Relaxed structures: Sc3AlN4

A uniaxial stress strained Sc3AlN4 along [001]. Positive strain is tensile. The atoms and the rest of the lattice relaxed, so that the only stress is the imposed one.

Sc3AlN4 (Pm-3m), -0.75% uniaxial strain along [001], relaxed in HSE06 (VASP):
{"group": "P4/mmm", "cell": {"a": 4.418, "c": 4.377}, "sites": [["Al", "1a", 0, 0, 0], ["N", "1b", 0, 0, 0.5], ["N", "1d", 0.5, 0.5, 0.5], ["N", "2f", 0, 0.5, 0], ["Sc", "1c", 0.5, 0.5, 0], ["Sc", "2e", 0, 0.5, 0.5]]}

Sc3AlN4 (Pm-3m), -0.75% uniaxial strain along [001], relaxed in PBEsol (Quantum ESPRESSO):
{"group": "P4/mmm", "cell": {"a": 4.396, "c": 4.356}, "sites": [["Al", "1a", 0, 0, 0], ["N", "1b", 0, 0, 0.5], ["N", "1d", 0.5, 0.5, 0.5], ["N", "2f", 0, 0.5, 0], ["Sc", "1c", 0.5, 0.5, 0], ["Sc", "2e", 0, 0.5, 0.5]]}

Sc3AlN4 (Pm-3m), -0.75% uniaxial strain along [001], relaxed in r2SCAN (VASP):
{"group": "P4/mmm", "cell": {"a": 4.429, "c": 4.388}, "sites": [["Al", "1a", 0, 0, 0], ["N", "1b", 0, 0, 0.5], ["N", "1d", 0.5, 0.5, 0.5], ["N", "2f", 0, 0.5, 0], ["Sc", "1c", 0.5, 0.5, 0], ["Sc", "2e", 0, 0.5, 0.5]]}

Sc3AlN4 (Pm-3m), -1.5% uniaxial strain along [001], relaxed in HSE06 (VASP):
{"group": "P4/mmm", "cell": {"a": 4.427, "c": 4.344}, "sites": [["Al", "1a", 0, 0, 0], ["N", "1b", 0, 0, 0.5], ["N", "1d", 0.5, 0.5, 0.5], ["N", "2f", 0, 0.5, 0], ["Sc", "1c", 0.5, 0.5, 0], ["Sc", "2e", 0, 0.5, 0.5]]}

Sc3AlN4 (Pm-3m), -1.5% uniaxial strain along [001], relaxed in PBEsol (Quantum ESPRESSO):
{"group": "P4/mmm", "cell": {"a": 4.404, "c": 4.323}, "sites": [["Al", "1a", 0, 0, 0], ["N", "1b", 0, 0, 0.5], ["N", "1d", 0.5, 0.5, 0.5], ["N", "2f", 0, 0.5, 0], ["Sc", "1c", 0.5, 0.5, 0], ["Sc", "2e", 0, 0.5, 0.5]]}

Sc3AlN4 (Pm-3m), -1.5% uniaxial strain along [001], relaxed in r2SCAN (VASP):
{"group": "P4/mmm", "cell": {"a": 4.437, "c": 4.355}, "sites": [["Al", "1a", 0, 0, 0], ["N", "1b", 0, 0, 0.5], ["N", "1d", 0.5, 0.5, 0.5], ["N", "2f", 0, 0.5, 0], ["Sc", "1c", 0.5, 0.5, 0], ["Sc", "2e", 0, 0.5, 0.5]]}

Sc3AlN4 (Pm-3m), -2.25% uniaxial strain along [001], relaxed in HSE06 (VASP):
{"group": "P4/mmm", "cell": {"a": 4.435, "c": 4.311}, "sites": [["Al", "1a", 0, 0, 0], ["N", "1b", 0, 0, 0.5], ["N", "1d", 0.5, 0.5, 0.5], ["N", "2f", 0, 0.5, 0], ["Sc", "1c", 0.5, 0.5, 0], ["Sc", "2e", 0, 0.5, 0.5]]}

Sc3AlN4 (Pm-3m), -2.25% uniaxial strain along [001], relaxed in PBEsol (Quantum ESPRESSO):
{"group": "P4/mmm", "cell": {"a": 4.411, "c": 4.29}, "sites": [["Al", "1a", 0, 0, 0], ["N", "1b", 0, 0, 0.5], ["N", "1d", 0.5, 0.5, 0.5], ["N", "2f", 0, 0.5, 0], ["Sc", "1c", 0.5, 0.5, 0], ["Sc", "2e", 0, 0.5, 0.5]]}

Sc3AlN4 (Pm-3m), -2.25% uniaxial strain along [001], relaxed in r2SCAN (VASP):
{"group": "P4/mmm", "cell": {"a": 4.445, "c": 4.322}, "sites": [["Al", "1a", 0, 0, 0], ["N", "1b", 0, 0, 0.5], ["N", "1d", 0.5, 0.5, 0.5], ["N", "2f", 0, 0.5, 0], ["Sc", "1c", 0.5, 0.5, 0], ["Sc", "2e", 0, 0.5, 0.5]]}

Sc3AlN4 (Pm-3m), -2.25% uniaxial strain along [001], other dimensions held, relaxed in HSE06 (VASP):
{"group": "P4/mmm", "cell": {"a": 4.411, "c": 4.311}, "sites": [["Al", "1a", 0, 0, 0], ["N", "1b", 0, 0, 0.5], ["N", "1d", 0.5, 0.5, 0.5], ["N", "2f", 0, 0.5, 0], ["Sc", "1c", 0.5, 0.5, 0], ["Sc", "2e", 0, 0.5, 0.5]]}

Sc3AlN4 (Pm-3m), -2.25% uniaxial strain along [001], other dimensions held, relaxed in PBEsol (Quantum ESPRESSO):
{"group": "P4/mmm", "cell": {"a": 4.389, "c": 4.29}, "sites": [["Al", "1a", 0, 0, 0], ["N", "1b", 0, 0, 0.5], ["N", "1d", 0.5, 0.5, 0.5], ["N", "2f", 0, 0.5, 0], ["Sc", "1c", 0.5, 0.5, 0], ["Sc", "2e", 0, 0.5, 0.5]]}

Sc3AlN4 (Pm-3m), -2.25% uniaxial strain along [001], other dimensions held, relaxed in r2SCAN (VASP):
{"group": "P4/mmm", "cell": {"a": 4.421, "c": 4.322}, "sites": [["Al", "1a", 0, 0, 0], ["N", "1b", 0, 0, 0.5], ["N", "1d", 0.5, 0.5, 0.5], ["N", "2f", 0, 0.5, 0], ["Sc", "1c", 0.5, 0.5, 0], ["Sc", "2e", 0, 0.5, 0.5]]}
